Relaxed structures: Hf6ZrCN6

One point defect at a time was put into Hf6ZrCN6: N vacancy (site 6 of 6); Hf vacancy (site 3 of 6). The perfect cell has 42 atoms. Its lattice was held, and the atoms relaxed.

A neutral N vacancy (site 6 of 6) in Hf6ZrCN6 (R3m), 42-atom cell, relaxed in r2SCAN:
41
Lattice="-4.8259 -2.7862 0 -4.8259 2.7862 0 1.6086 -0.9287 -18.4127" pbc="T T T"
N -3.215 -1.854 -17.124
N -1.61 0.926 -17.124
Hf -4.825 -2.742 -15.803
Hf -6.473 -0.023 -15.803
Hf -3.181 -0.021 -15.802
N -4.825 -0.923 -14.536
N -1.606 -0.93 -14.532
N -3.221 1.854 -14.536
Zr -6.434 -1.854 -13.203
Zr -3.22 -1.86 -13.203
Zr -4.824 0.928 -13.203
N -6.426 0.007 -11.843
N -3.226 0.005 -11.843
N -0.002 -0.01 -11.843
Hf -8.043 -0.928 -10.497
Hf -4.827 -0.929 -10.497
Hf -1.61 -0.928 -10.498
C -3.217 -1.857 -9.188
C -4.827 0.929 -9.189
C -1.609 0.928 -9.188
Hf -4.826 -2.785 -7.887
Hf -6.436 -0.001 -7.887
Hf -3.218 0 -7.887
N -4.826 -0.927 -6.509
N -1.608 -0.929 -6.5
N -3.219 1.856 -6.509
Hf -6.433 -1.855 -5.222
Hf -3.219 -1.86 -5.222
Hf -4.823 0.927 -5.222
N -6.433 0.009 -3.925
N -3.21 -0.004 -3.925
N -0.007 -0.006 -3.925
Hf -8.041 -0.927 -2.608
Hf -4.827 -0.932 -2.608
Hf -1.61 -0.928 -2.609
N -6.435 -1.855 -1.327
N -3.22 -1.859 -1.327
N -4.822 0.926 -1.33
Hf -4.795 -2.768 -0.012
Hf -6.434 -0.036 -0.012
Hf -3.243 0.015 -0.013

A neutral N vacancy (site 6 of 6) in Hf6ZrCN6 (R3m), 42-atom cell, relaxed in PBEsol:
41
Lattice="-4.7988 -2.7706 0 -4.7988 2.7706 0 1.5996 -0.9235 -18.2991" pbc="T T T"
N -3.198 -1.845 -17.016
N -1.601 0.921 -17.016
Hf -4.798 -2.717 -15.696
Hf -6.445 -0.027 -15.696
Hf -3.154 -0.026 -15.696
N -4.798 -0.916 -14.445
N -1.595 -0.926 -14.441
N -3.205 1.842 -14.445
Zr -6.398 -1.844 -13.114
Zr -3.202 -1.849 -13.114
Zr -4.797 0.922 -13.123
N -6.39 0.006 -11.772
N -3.208 0.005 -11.771
N -0.002 -0.01 -11.772
Hf -7.998 -0.923 -10.439
Hf -4.799 -0.924 -10.439
Hf -1.601 -0.923 -10.44
C -3.199 -1.847 -9.134
C -4.8 0.924 -9.134
C -1.6 0.923 -9.134
Hf -4.799 -2.77 -7.834
Hf -6.399 -0.001 -7.834
Hf -3.2 0 -7.833
N -4.799 -0.922 -6.476
N -1.599 -0.924 -6.469
N -3.2 1.846 -6.476
Hf -6.397 -1.845 -5.193
Hf -3.2 -1.849 -5.193
Hf -4.797 0.923 -5.193
N -6.397 0.009 -3.9
N -3.192 -0.004 -3.901
N -0.007 -0.006 -3.9
Hf -7.996 -0.922 -2.597
Hf -4.799 -0.926 -2.597
Hf -1.601 -0.923 -2.589
N -3.198 -1.845 -1.31
N -4.799 0.924 -1.313
N -1.6 0.921 -1.31
Hf -4.756 -2.746 -0.02
Hf -6.398 -0.05 -0.02
Hf -3.239 0.023 -0.02

A neutral Hf vacancy (site 3 of 6) in Hf6ZrCN6 (R3m), 42-atom cell, relaxed in r2SCAN:
41
Lattice="-4.8259 -2.7862 0 -4.8259 2.7862 0 1.6086 -0.9287 -18.4127" pbc="T T T"
N -6.433 -1.857 -17.132
N -3.217 -1.859 -17.132
N -4.827 0.929 -17.132
Hf -4.825 -2.786 -15.811
Hf -6.435 -0.001 -15.811
Hf -3.218 0 -15.782
N -8.043 -0.926 -14.552
N -4.828 -0.93 -14.552
N -1.606 -0.93 -14.552
Zr -6.432 -1.856 -13.195
Zr -3.217 -1.86 -13.195
Zr -4.827 0.929 -13.199
N -6.43 0.001 -11.829
N -3.22 0.001 -11.833
N 0.001 -0.004 -11.829
Hf -8.039 -0.925 -10.484
Hf -4.827 -0.935 -10.484
Hf -1.61 -0.928 -10.484
C -6.433 -1.857 -9.17
C -3.217 -1.859 -9.17
C -4.826 0.929 -9.179
Hf -6.403 0.017 -7.847
Hf -3.246 0.017 -7.849
Hf 0.001 -0.036 -7.847
N -4.827 -1.047 -6.531
N -7.941 -0.868 -6.531
N -1.71 -0.87 -6.53
Hf -6.434 -1.857 -5.253
Hf -3.218 -1.858 -5.253
N -4.825 -2.689 -3.87
N -6.518 -0.049 -3.87
N -3.136 -0.047 -3.871
Hf -1.555 -0.96 -2.651
Hf -4.828 -0.863 -2.654
Hf -3.275 1.826 -2.654
N -6.435 -1.856 -1.341
N -3.219 -1.858 -1.341
N -4.826 0.929 -1.323
Hf -6.414 0.011 -0.033
Hf -3.238 0.012 -0.033
Hf -4.826 2.763 -0.033

A neutral Hf vacancy (site 3 of 6) in Hf6ZrCN6 (R3m), 42-atom cell, relaxed in PBEsol:
41
Lattice="-4.7988 -2.7706 0 -4.7988 2.7706 0 1.5996 -0.9235 -18.2991" pbc="T T T"
N -6.397 -1.846 -17.025
N -3.199 -1.849 -17.025
N -4.8 0.924 -17.025
Hf -4.799 -2.77 -15.713
Hf -6.399 0 -15.713
Hf -3.2 0 -15.692
N -7.998 -0.922 -14.449
N -4.8 -0.924 -14.449
N -1.598 -0.924 -14.45
Zr -6.396 -1.846 -13.109
Zr -3.199 -1.849 -13.109
Zr -4.8 0.924 -13.114
N -6.394 0.002 -11.762
N -3.202 0.001 -11.764
N 0.001 -0.005 -11.762
Hf -7.994 -0.92 -10.426
Hf -4.8 -0.929 -10.426
Hf -1.602 -0.922 -10.426
C -6.397 -1.847 -9.116
C -3.199 -1.848 -9.116
C -4.799 0.923 -9.127
Hf -6.366 0.017 -7.795
Hf -3.228 0.017 -7.797
Hf 0.001 -0.036 -7.795
N -4.8 -1.025 -6.496
N -7.911 -0.872 -6.496
N -1.686 -0.873 -6.494
Hf -6.398 -1.846 -5.219
Hf -3.2 -1.847 -5.219
N -4.798 -2.688 -3.854
N -6.47 -0.042 -3.854
N -3.129 -0.04 -3.855
Hf -1.549 -0.953 -2.637
Hf -4.801 -0.862 -2.639
Hf -3.253 1.818 -2.639
N -6.399 -1.846 -1.332
N -3.201 -1.847 -1.332
N -4.799 0.924 -1.31
Hf -6.384 0.008 -0.029
Hf -3.214 0.009 -0.028
Hf -4.799 2.754 -0.029
